Crystal record: NbMoSe4 (Cm)

The starting structure is that of MoS2 (R3m), with S replaced by Se and half of the Mo replaced by Nb in one ordered arrangement.

PBE+D3(BJ): plane-wave DFT (GPAW), gave the structure

Computing times, on virtual CPUs of a shared server
Method | k-points | One run
PBE+D3(BJ) (GPAW) | 11×7×11 | 3.6 min on 8 CPUs
r2SCAN+rVV10 (VASP) | 11×7×11 | not given
One run is the wall time to compute the 6-atom cell from scratch, at fixed geometry with those k-points, plus any analysis of its bands, orbitals and charges, which differs between methods.

The density of states is a broadened average over interpolated bands, and can be 20% or more from the value at the Fermi level itself.

The crystal is monoclinic (Cm). Its primitive cell in extended XYZ format, in Å:
6
Lattice="0 3.3549 0 -0.8172 0 5.7587 6.2316 -1.6775 -0.0957" pbc="T T T"
Se 4.328 1.677 1.613
Se 1.357 0 2.172
Se 3.887 0 4.447
Se 0.995 1.677 5.016
Nb -0.807 0 5.738
Mo -0.405 1.677 2.901

Formation energy (eV/atom): PBE+D3(BJ) gives −0.769
Volume per atom (Å³): PBE+D3(BJ) gives 20.02
Density of states at E_F (states/eV per atom): PBE+D3(BJ) gives 0.55

It has no band gap in PBE+D3(BJ), and the states at the Fermi level are mainly Mo d, Nb d and Se p.